Fe2CoNiB2 (Pma2)

The starting structure is that of Fe2B (I4/mcm), with 1/4 of the Fe replaced by Co and 1/4 of the Fe replaced by Ni in one ordered arrangement.

How was it computed?
PBEsol: plane-wave DFT (VASP), gave the structure
PET-OMat-S: machine-learned potential, relaxed for itself

Computing times, on virtual CPUs of a shared server
Method | k-points | One run
PBEsol (VASP) | 8×7×7 | 3.5 min on 8 CPUs
PET-OMat-S | n/a | under 1 s on 1 CPU
One run is the wall time to compute the 12-atom cell from scratch, at fixed geometry with those k-points, plus any analysis of its bands, orbitals and charges, which differs between methods.

The density of states is a broadened average over interpolated bands, and can be 20% or more from the value at the Fermi level itself. The spins were started parallel, and another order may lie lower.

Where are the atoms?
The crystal is orthorhombic (Pma2). Its primitive cell in extended XYZ format, in Å:
12
Lattice="4.1904 0 0 0 4.9437 0 0 0 4.9417" pbc="T T T"
B 0 0 0.007
B 2.095 0 0.007
B 2.095 2.472 2.45
B 0 2.472 2.45
Fe 3.143 0.794 3.28
Fe 1.048 4.15 3.28
Fe 1.048 0.824 1.661
Fe 3.143 4.12 1.661
Co 1.048 3.326 0.836
Co 3.143 1.618 0.836
Ni 3.143 3.276 4.12
Ni 1.048 1.668 4.12

What is known of its stability?
At 0 K, PET-OMat-S finds no imaginary vibration at the zone centre.

What does the calculation predict?
Formation energy (eV/atom): PBEsol gives −0.318, PET-OMat-S gives −0.257
Spin moment per atom (μB): PBEsol gives 0.71
Volume per atom (Å³): PBEsol gives 8.53, PET-OMat-S gives 8.88
Bulk modulus (GPa): PET-OMat-S gives 214
Density of states within 0.4 eV of E_F (states/eV per atom): PBEsol gives 0.92

It has no band gap in PBEsol, and the states at the Fermi level are mainly Fe d and Co d.